Monoclinic Na3In2GaO6 from first principles

This crystal was derived from AgInO2 (R-3m) by replacing 33.3% of the In by Ga in an ordered pattern, then replacing Ag by Na.

The geometry is from r2SCAN (our DFT code, 500 eV cutoff) under symmetry constraints. Single-point runs followed with the hybrid HSE06 (VASP). Values from PBEsol (our DFT code) and the machine-learned potential SevenNet-l3i5 follow a separate relaxation.

Computing times, on virtual CPUs of a shared AMD EPYC server
Method | k-points | One run
r2SCAN (our DFT code) | 7×7×6 | 1.9 min on 1 CPU
PBEsol (our DFT code) | 7×7×6 | 56 s on 1 CPU
r2SCAN (our DFT code, second run) | 7×7×6 | 75 s on 4 CPUs
HSE06 (VASP) | 4×4×3 | not given
HSE06+BSE (VASP) | 5×5×4 | not given
SevenNet-l3i5 | n/a | under 1 s on 1 CPU
One run is the wall time to compute the 12-atom cell from scratch, at fixed geometry with those k-points, plus any analysis of its bands, orbitals and charges, which differs between methods. The time of a method with +BSE in its name includes its semilocal bands and screening, but not the run whose gap it borrows.

The cell's proportions changed by 83% as it relaxed. To within 0.02 Å, the relaxed crystal has the higher symmetry P-31m. In a test of crystals so near a higher symmetry, about one in twenty had stopped over 1 meV per atom short of its minimum.

Property | Method and value
Band gap (eV) | r2SCAN gives 2.87, HSE06 gives 3.80, PBEsol gives 2.16
Formation energy (eV/atom) | r2SCAN gives −1.837, PBEsol gives −1.672, SevenNet-l3i5 gives −1.617
Volume per atom (Å³) | r2SCAN gives 11.93, PBEsol gives 12.00, SevenNet-l3i5 gives 12.52
Bulk modulus (GPa) | PBEsol gives 102, SevenNet-l3i5 gives 95
Harmonic-mean electron mass (m_e) | r2SCAN gives 0.304, PBEsol gives 0.277
Shear modulus (GPa) | PBEsol gives 47, SevenNet-l3i5 gives 41

In r2SCAN the gap is indirect; the valence edge is mainly O p. Excitons were added by the Bethe-Salpeter equation (HSE06+BSE, in VASP), on r2SCAN bands moved rigidly to the gap of HSE06. The equation's k-mesh and limited bands can put its refractive index 5% off, or 10% near the absorption edge. HSE06's gap is often 1 to 3 eV too narrow in a wide-gap crystal, and about 1 eV in a thin film, which puts the excitons too low by as much, and an index up to 15% too high. In HSE06+BSE, the mean refractive index at 589 nm is 2.02.

At 0 K, r2SCAN finds no imaginary vibration at the zone centre.

The crystal is monoclinic (C2/m). Its primitive cell in extended XYZ format, in Å:
12
Lattice="-4.4773 -2.585 -1.5814 4.5796 -2.7623 0.7907 3.0453 1.7582 6.9909" pbc="T T T"
O -0.391 -1.921 1.353
O -3.497 -2.019 0.515
O 2.721 -2.141 2.143
O 2.065 1.192 4.895
O 3.539 -1.668 4.848
O 0.427 -1.448 4.057
Na 0 0 0
Na 1.561 -2.703 0
Na -1.458 -2.644 -0.791
Ga -0.716 -0.413 2.705
In 0.845 -3.117 2.705
In 2.303 -0.472 3.495